Crystal record: PbGe8C (R3m)

This crystal was modelled from SnGe8C (R3m; itself made from Ge by substitution) by replacing Sn by Pb.

Method
VASP relaxed the cell in r2SCAN, with PBE PAW potentials (C, Ge_d, Pb_d), a 520 eV cutoff, Gaussian smearing of 0.1 eV. A copy was also relaxed with PBEsol (VASP) and the machine-learned potential MACE-MPA-0.

Computing times, on virtual CPUs of a shared Intel Xeon server
Method | k-points | One run
r2SCAN (VASP) | 9×9×9 | 3.7 min on 12 CPUs
PBEsol (VASP) | 9×9×9 | 2.2 min on 8 CPUs
v2-sregTM (VASP) | 9×9×9 | 3.4 min on 12 CPUs
r2SCAN+rVV10 (VASP) | 9×9×9 | 10 min on 2 CPUs
MACE-MPA-0 | n/a | under 1 s on 1 CPU
One run is the wall time to compute the 10-atom cell from scratch, at fixed geometry with those k-points, plus any analysis of its bands, orbitals and charges, which differs between methods.

A machine-learned potential finds that this structure, once disturbed, distorts and gains at least 16 meV per atom. The formation energy's elemental references include diamond-cubic C. The density of states is a broadened average over interpolated bands, and can be 20% or more from the value at the Fermi level itself. A review of the runs doubts the density of states, as the k-mesh, or the interpolation on it, may be too coarse.

Structure
The crystal is trigonal (R3m). Its primitive cell in extended XYZ format, in Å:
10
Lattice="1.9796 3.4288 0 -1.9796 3.4288 0 0 -2.2859 16.4023" pbc="T T T"
C 0 0 0.136
Ge 0 2.286 16.009
Ge 0 2.286 13.535
Ge 0 0 12.703
Ge 0 4.572 8.714
Ge 0 4.572 6.283
Ge 0 2.286 5.433
Ge 0 2.286 2.984
Ge 0 0 2.131
Pb 0 0 9.983

Stability
At 0 K, MACE-MPA-0 finds no imaginary vibration in a supercell of 40 atoms. In r2SCAN it is unstable against its elements.

Properties
Property | Method and value
Formation energy (eV/atom) | r2SCAN gives 0.386, PBEsol gives 0.390, MACE-MPA-0 gives 0.356
Volume per atom (Å³) | r2SCAN gives 22.27, PBEsol gives 22.13, MACE-MPA-0 gives 22.75
Bulk modulus (GPa) | MACE-MPA-0 gives 57
Density of states at E_F (states/eV per atom) | r2SCAN gives 0.08, PBEsol gives 0.15

It has no band gap in r2SCAN. With 12×12×12 k-points in place of 9×9×9, r2SCAN gives a density of states at E_F of 0.12 states/eV per atom.